Orthorhombic SrCaY4Ag4Au2 from first principles

SrCaY4Ag4Au2 was modelled from CaY2Au3 (P4/mmm) by replacing 66.7% of the Au by Pt in an ordered pattern, then replacing Pt by Ag, then replacing 50% of the Ca by Sr in an ordered pattern.

r2SCAN: meta-GGA DFT (our DFT code), gave the structure
HSE06: hybrid DFT (our DFT code), relaxed for itself
PBEsol: plane-wave DFT (our DFT code), relaxed for itself

Computing times, on virtual CPUs of a shared AMD EPYC server
Method | k-points | One run
r2SCAN (our DFT code) | 6×6×6 | 2.6 min on 1 CPU
PBEsol (our DFT code) | 6×6×6 | 2.2 min on 1 CPU
MS-B86bl (VASP) | 6×6×6 | not given
r2SCAN+SOC (our DFT code) | 6×6×6 | 2.1 min on 6 CPUs
HSE06 (our DFT code) | 6×6×6 | 88 s on 16 CPUs
HISS (our DFT code) | 6×6×6 | 77 s on 16 CPUs
One run is the wall time to compute the 12-atom cell from scratch, at fixed geometry with those k-points, plus any analysis of its bands, orbitals and charges, which differs between methods.

HSE06 tends to make a metal's bands too wide and its moments too large, so a GGA is often nearer to measurement. The density of states is a broadened average over interpolated bands, and can be 20% or more from the value at the Fermi level itself.

Formation energy (eV/atom): r2SCAN gives −0.509, HSE06 gives −0.486, PBEsol gives −0.489
Volume per atom (Å³): r2SCAN gives 24.52, HSE06 gives 25.01, PBEsol gives 23.71
Bulk modulus (GPa): PBEsol gives 64
Density of states within 0.4 eV of E_F (states/eV per atom): r2SCAN gives 0.64, HSE06 gives 0.56, PBEsol gives 0.68
Shear modulus (GPa): PBEsol gives 28
Debye temperature from elasticity (K): PBEsol gives 221

It has no band gap in r2SCAN. It has none in HSE06 or HISS either.

At 0 K, r2SCAN finds no imaginary vibration at the zone centre. Its r2SCAN energy of mixing from CaY2Ag2Au and SrY2Ag2Au in the I4mm structure is +4 meV/atom.

The crystal is orthorhombic (Imm2). Its primitive cell in fractional coordinates:
a, b, c = 5.158, 5.15, 11.661 Å; α, β, γ = 102.76°, 102.78°, 90°
Sr 0.999 0.999 0.9981
Ca 0.4986 0.4986 0.9973
Y 0.1713 0.1713 0.3427
Y 0.6691 0.6691 0.3381
Y 0.3328 0.3328 0.6656
Y 0.8308 0.8308 0.6616
Au 0.2516 0.7516 0.5031
Au 0.9014 0.4014 0.8028
Ag 0.7488 0.2488 0.4976
Ag 0.094 0.594 0.1881
Ag 0.5949 0.0949 0.1898
Ag 0.4076 0.9076 0.8153